ScPd6Pb2 (P-62m)

This crystal was built from ScPd6Sn2 (P-62m) by replacing Sn by Pb.

Method
The geometry is from r2SCAN (our DFT code, 500 eV cutoff) under symmetry constraints. Values from the hybrid HSE06 (our DFT code), PBEsol (our DFT code) and the machine-learned potential PET-MAD-S 1.6 follow a separate relaxation.

Computing times, on virtual CPUs of a shared AMD EPYC server
Method | k-points | One run
r2SCAN (our DFT code) | 5×5×10 | 99 s on 1 CPU
PBEsol (our DFT code) | 5×5×10 | 43 s on 1 CPU
r2SCAN+rVV10 (our DFT code) | 5×5×10 | 47 s on 1 CPU
r2SCAN-L (VASP) | 5×5×10 | not given
HSE06 (our DFT code) | 5×5×10 | 2.5 min on 8 CPUs
PET-MAD-S 1.6 | n/a | under 1 s on 1 CPU
One run is the wall time to compute the 9-atom cell from scratch, at fixed geometry with those k-points, plus any analysis of its bands, orbitals and charges, which differs between methods.

HSE06 tends to make a metal's bands too wide and its moments too large, so a GGA is often nearer to measurement. The density of states is a broadened average over interpolated bands, and can be 20% or more from the value at the Fermi level itself.

Structure
data_ScPd6Pb2
_symmetry_space_group_name_H-M 'P-62m'
_symmetry_Int_Tables_number 189
_cell_length_a 7.629
_cell_length_b 7.629
_cell_length_c 3.154
_cell_angle_alpha 90
_cell_angle_beta 90
_cell_angle_gamma 120
loop_
_atom_site_label
_atom_site_fract_x
_atom_site_fract_y
_atom_site_fract_z
Sc1 0 0 0
Pd1 0 0.3515 0
Pd2 0 0.7143 0.5
Pb1 0.3333 0.6667 0.5

Stability
At 0 K, PBEsol finds no imaginary vibration at the zone centre.

Properties
Property | r2SCAN | HSE06 | PBEsol | PET-MAD-S 1.6
Formation energy (eV/atom) | −0.459 | −0.640 | −0.421 | −0.440
Volume per atom (Å³) | 17.66 | 17.61 | 17.16 | 17.80
Bulk modulus (GPa) | 120 | n/a | 132 | 111
Density of states at E_F (states/eV per atom) | 0.26 | 0.18 | 0.32 | n/a
Shear modulus (GPa) | 33 | n/a | 36 | 28
Debye temperature from elasticity (K) | 218 | n/a | 229 | 201
Highest phonon at Γ (cm⁻¹) | n/a | n/a | 254 | 245

It has no band gap in r2SCAN. It has none in HSE06 either.